Relaxed structures from a DFT study of Ta on Hf's site in HfO2 (P21/c)

They can include metastable forms and reference structures, such as a clean host or a free molecule. Learned potentials proposed many of the starting structures, and made any amorphous part.

A periodic cell (Hf23O48Ta, charge -1, net moment 2 μB), relaxed in DD-RSH-CAM:
72
Lattice="5.9776 -5.1817 -5.2301 5.9776 5.1817 -5.2301 3.3847 0 10.4407" pbc="T T T"
O 8.461 0.855 -7.032
Hf 10.204 -0.205 -6.764
Hf 7.327 -2.832 -6.291
Hf 7.301 2.388 -6.316
O 9.022 -1.713 -6.031
O 10.859 1.255 -5.326
O 6.222 3.877 -5.167
O 6.215 -1.261 -5.107
O 11.331 -1.254 -5.115
O 8.062 -3.432 -4.448
O 8.044 1.718 -4.435
Hf 9.737 -2.382 -4.159
Hf 9.747 2.818 -4.143
Hf 6.875 0.213 -3.71
Hf 11.982 0.214 -3.701
O 8.598 -0.854 -3.413
O 5.218 -3.835 -2.672
O 5.32 1.33 -2.745
O 10.427 1.343 -2.729
O 5.795 -1.33 -2.499
O 10.892 -1.326 -2.493
O 5.768 3.821 -2.494
O 7.608 -4.284 -1.837
O 2.526 0.874 -1.839
O 7.619 0.882 -1.824
O 12.741 0.889 -1.835
Hf 4.222 -0.221 -1.539
Hf 9.325 -0.209 -1.532
Hf 14.459 -0.211 -1.539
Hf 6.437 -2.81 -1.093
Hf 6.437 2.38 -1.097
O 3.06 -1.733 -0.812
O 8.154 -1.709 -0.797
O 8.148 3.477 -0.8
O 4.89 1.253 -0.13
O 9.99 1.261 -0.128
O 5.352 -1.255 0.115
O 10.454 -1.256 0.116
O 7.195 -3.479 0.782
O 7.192 1.712 0.784
O 12.289 1.714 0.786
Hf 8.9 -2.383 1.079
Hf 8.899 2.812 1.069
Ta 0.846 0.216 1.55
Hf 6.013 0.217 1.518
Hf 11.124 0.21 1.53
O 2.605 -0.882 1.809
O 7.716 -0.886 1.813
O 12.812 -0.888 1.818
O 7.716 4.296 1.821
O 9.575 -3.863 2.478
O 4.455 1.338 2.484
O 9.554 1.337 2.481
O 4.915 -1.326 2.725
O 10.016 -1.344 2.727
O 10.038 3.849 2.694
O 6.763 0.887 3.392
Hf 3.333 -0.205 3.662
Hf 8.469 -0.223 3.696
Hf 5.582 -2.802 4.139
Hf 5.585 2.38 4.135
O 7.283 -1.706 4.429
O 7.272 3.498 4.431
O 9.086 -3.904 5.089
O 9.128 1.247 5.091
O 4.019 1.262 5.091
O 4.481 -1.252 5.325
O 6.336 1.717 5.999
Hf 8.059 -2.406 6.308
Hf 8.057 2.842 6.295
Hf 5.168 0.214 6.729
O 6.87 -0.883 7.025

A periodic cell (Hf23O48Ta, charge -2, net moment 1 μB), relaxed in DD-RSH-CAM:
72
Lattice="5.9776 -5.1817 -5.2301 5.9776 5.1817 -5.2301 3.3847 0 10.4407" pbc="T T T"
O 8.408 0.819 -7.002
Hf 10.208 -0.215 -6.747
Hf 7.335 -2.834 -6.296
Hf 7.294 2.387 -6.307
O 9.021 -1.726 -6.026
O 10.85 1.257 -5.29
O 6.203 3.902 -5.161
O 6.253 -1.251 -5.12
O 11.347 -1.255 -5.117
O 8.135 -3.484 -4.501
O 8.032 1.735 -4.418
Hf 9.744 -2.387 -4.17
Hf 4.754 -2.443 -4.108
Hf 9.74 2.834 -4.133
Hf 6.871 0.212 -3.708
Hf 11.983 0.232 -3.711
Ta 6.764 -4.844 -3.623
O 8.6 -0.86 -3.417
O 5.317 1.346 -2.744
O 10.427 1.347 -2.715
O 5.028 -3.842 -2.583
O 5.788 -1.258 -2.481
O 10.897 -1.32 -2.493
O 5.783 3.83 -2.504
O 2.524 0.879 -1.859
O 12.753 0.896 -1.851
O 7.587 -4.326 -1.789
O 7.629 0.888 -1.829
Hf 4.212 -0.223 -1.535
Hf 9.332 -0.213 -1.533
Hf 14.467 -0.218 -1.543
Hf 6.411 -2.808 -1.149
Hf 6.44 2.384 -1.109
O 3.043 -1.733 -0.801
O 8.152 -1.711 -0.814
O 8.161 3.464 -0.804
O 4.913 1.261 -0.141
O 9.993 1.258 -0.123
O 5.337 -1.252 0.115
O 10.453 -1.259 0.112
O 7.202 -3.482 0.768
O 7.199 1.704 0.778
O 12.312 1.678 0.776
Hf 8.894 -2.393 1.065
Hf 8.903 2.808 1.068
Hf 6.013 0.214 1.51
Hf 11.128 0.214 1.537
O 7.714 -0.89 1.808
O 12.802 -0.907 1.832
O 2.607 -0.84 1.805
O 7.717 4.289 1.813
O 9.58 -3.875 2.455
O 4.463 1.338 2.481
O 9.543 1.338 2.478
O 10.005 -1.357 2.717
O 4.928 -1.33 2.727
O 10.043 3.844 2.693
O 6.768 0.888 3.385
Hf 3.332 -0.21 3.65
Hf 8.474 -0.233 3.698
Hf 5.586 2.38 4.128
Hf 5.605 -2.805 4.156
O 7.3 -1.704 4.432
O 7.261 3.507 4.431
O 9.087 -3.903 5.05
O 9.121 1.25 5.094
O 4.027 1.26 5.078
O 4.488 -1.262 5.327
O 6.345 1.711 5.985
Hf 8.065 2.856 6.298
Hf 5.188 0.203 6.72
O 6.88 -0.891 7.034

A periodic cell (Hf23O48Ta, charge -3), relaxed in DD-RSH-CAM:
72
Lattice="5.9776 -5.1817 -5.2301 5.9776 5.1817 -5.2301 3.3847 0 10.4407" pbc="T T T"
O 8.361 0.803 -7.009
Hf 10.259 -0.149 -6.788
Hf 7.345 -2.819 -6.291
Hf 7.287 2.396 -6.321
O 9.053 -1.735 -6.048
O 10.789 1.274 -5.283
O 6.259 -1.236 -5.154
O 6.146 3.887 -5.213
O 11.362 -1.256 -5.125
O 8.086 -3.442 -4.45
O 8.016 1.768 -4.437
Hf 9.744 -2.373 -4.18
Hf 9.743 2.856 -4.169
Hf 6.867 0.23 -3.729
Hf 11.983 0.239 -3.745
O 8.601 -0.829 -3.45
Ta 6.769 -4.723 -3.332
O 5.312 1.375 -2.762
O 4.774 -3.696 -2.662
O 10.435 1.364 -2.733
O 5.819 3.856 -2.561
O 10.879 -1.319 -2.511
O 5.792 -1.234 -2.541
O 2.525 0.89 -1.863
O 7.628 0.92 -1.858
O 12.764 0.901 -1.873
O 7.964 -4.108 -1.842
Hf 4.232 -0.225 -1.556
Hf 9.315 -0.215 -1.547
Hf 14.484 -0.207 -1.547
Hf 6.405 -2.931 -1.285
Hf 6.439 2.41 -1.131
O 3.019 -1.709 -0.831
O 8.148 -1.67 -0.822
O 8.151 3.52 -0.817
O 4.909 1.282 -0.172
O 9.974 1.263 -0.151
O 10.465 -1.255 0.093
O 5.293 -1.21 0.083
O 7.214 -3.535 0.711
O 7.215 1.713 0.735
O 12.275 1.701 0.725
Hf 8.874 -2.393 1.005
Hf 8.905 2.829 1.043
Hf 6.034 0.216 1.459
Hf 11.131 0.214 1.521
O 7.727 -0.892 1.777
O 12.822 -0.883 1.789
O 2.622 -0.839 1.829
O 7.713 4.28 1.81
O 4.539 1.345 2.434
O 9.528 1.35 2.445
O 9.568 -3.867 2.457
O 10.016 -1.36 2.688
O 4.994 -1.33 2.683
O 10.048 3.856 2.668
O 6.795 0.892 3.359
Hf 3.429 -0.23 3.629
Hf 8.49 -0.229 3.659
Hf 5.598 -2.82 4.115
Hf 5.601 2.381 4.099
O 7.299 -1.7 4.386
O 7.24 3.521 4.396
O 9.129 -3.908 5.098
O 9.112 1.243 5.074
O 4.079 1.26 5.084
O 4.508 -1.26 5.307
O 6.362 1.717 5.966
Hf 8.093 -2.394 6.282
Hf 8.065 2.862 6.26
Hf 5.181 0.232 6.714
O 6.863 -0.868 7.003
